Relaxed structures: NiSO4

In NiSO4, every Ni atom was replaced by Mn, Co or Cd. Each began in the structure of NiSO4, and the atoms and the lattice relaxed within its symmetry.

NiSO4 (Cmcm), spin-polarized, relaxed in PBEsol (VASP):
{"group": "Cmcm", "cell": {"a": 5.143, "b": 7.835, "c": 6.243}, "sites": [["Ni", "4a", 0, 0, 0], ["O", "8f", 0, 0.2504, 0.5526], ["O", "8g", 0.2374, 0.4658, 0.75], ["S", "4c", 0, 0.3504, 0.75]]}

CoSO4 (Cmcm), spin-polarized, relaxed in PBEsol (VASP):
{"group": "Cmcm", "cell": {"a": 5.178, "b": 7.843, "c": 6.455}, "sites": [["Co", "4a", 0, 0, 0], ["O", "8f", 0, 0.2467, 0.5588], ["O", "8g", 0.2367, 0.4605, 0.75], ["S", "4c", 0, 0.3487, 0.75]]}

CdSO4 (Cmcm), relaxed in PBEsol (VASP):
{"group": "Cmcm", "cell": {"a": 5.339, "b": 8.274, "c": 7.166}, "sites": [["Cd", "4a", 0, 0, 0], ["O", "8f", 0, 0.2624, 0.5772], ["O", "8g", 0.2284, 0.4648, 0.75], ["S", "4c", 0, 0.3573, 0.75]]}

CdSO4 (Cmcm), held on the lattice of NiSO4, relaxed in PBEsol (VASP):
{"group": "Cmcm", "cell": {"a": 5.143, "b": 7.835, "c": 6.243}, "sites": [["Cd", "4a", 0, 0, 0], ["O", "8f", 0, 0.2811, 0.5524], ["O", "8g", 0.2224, 0.4981, 0.75], ["S", "4c", 0, 0.3777, 0.75]]}
